Relaxed structures: MgV2Cl6

Sheets with different numbers of layers were taken from layered MgV2Cl6, stacked as in the bulk. Each sheet stands free in vacuum, and its atoms and in-plane lattice relaxed.

MgV2Cl6 (C2/m), spin-polarized, not the ground state, relaxed in rVV10:
{"group": "C2/m", "cell": {"a": 12.98, "b": 3.66, "c": 8.499, "beta": 103.01}, "sites": [["Cl", "4i", 0.0309, 0, 0.3034], ["Cl", "4i", 0.1365, 0.5, 0.0311], ["Cl", "4i", 0.1993, 0.5, 0.6341], ["Mg", "2a", 0, 0, 0], ["V", "4i", 0.1655, 0.5, 0.3321]]}

A sheet of MgV2Cl6 (C2/m), 1 layer, spin-polarized, not the ground state, relaxed in r2SCAN+D3(BJ):
9
Lattice="9.5361 0.0018 0 -0.6869 3.552 0 0 0 15.7489" pbc="T T F"
Cl 4.083 0.79 6.526
Cl 0.68 1.974 6.5
Cl 6.799 3.157 6.503
Mg 0 0 7.874
V 6.139 1.187 7.872
V 2.71 2.367 7.877
Cl 2.05 0.397 9.246
Cl 8.169 1.58 9.249
Cl 4.766 2.764 9.223

A sheet of MgV2Cl6 (C2/m), 1 layer, spin-polarized, not the ground state, relaxed in rVV10:
9
Lattice="9.6182 -0.0004 0 -0.6937 3.5868 0 0 0 15.7489" pbc="T T F"
Cl 4.118 0.796 6.528
Cl 0.687 1.993 6.49
Cl 6.853 3.186 6.496
Mg 0 0 7.874
V 6.195 1.198 7.871
V 2.73 2.388 7.878
Cl 4.807 2.79 9.221
Cl 2.072 0.401 9.253
Cl 8.238 1.593 9.259

A sheet of MgV2Cl6 (C2/m), 2 layers, spin-polarized, not the ground state, relaxed in r2SCAN+D3(BJ):
18
Lattice="9.536 0.0019 0 -0.6869 3.5519 0 0 0 21.429" pbc="T T F"
Cl 0.682 1.974 6.449
Cl 4.083 0.79 6.482
Cl 6.796 3.157 6.455
Mg 0 0 7.821
V 6.139 1.187 7.826
V 2.709 2.366 7.832
Cl 2.047 0.396 9.192
Cl 8.173 1.581 9.191
Cl 4.766 2.764 9.173
Cl 4.096 0.792 12.237
Cl 6.819 3.161 12.238
Cl 0.689 1.976 12.256
V 0.004 0.001 13.603
Mg 6.142 1.188 13.608
V 2.746 2.374 13.597
Cl 2.06 0.398 14.947
Cl 8.195 1.585 14.974
Cl 4.773 2.765 14.98

A sheet of MgV2Cl6 (C2/m), 2 layers, spin-polarized, not the ground state, relaxed in rVV10:
18
Lattice="9.6251 -0.0003 0 -0.6942 3.5893 0 0 0 21.429" pbc="T T F"
Cl 4.119 0.797 6.521
Cl 0.691 1.995 6.47
Cl 6.852 3.187 6.482
Mg -0.001 0 7.849
V 6.197 1.199 7.86
V 2.729 2.39 7.869
Cl 2.066 0.4 9.234
Cl 8.248 1.595 9.232
Cl 4.809 2.792 9.206
Cl 4.133 0.799 12.195
Cl 0.696 1.996 12.223
Cl 6.882 3.193 12.197
V 0.002 0 13.568
Mg 6.2 1.199 13.58
V 2.776 2.399 13.56
Cl 2.081 0.402 14.908
Cl 8.279 1.601 14.947
Cl 4.815 2.793 14.959
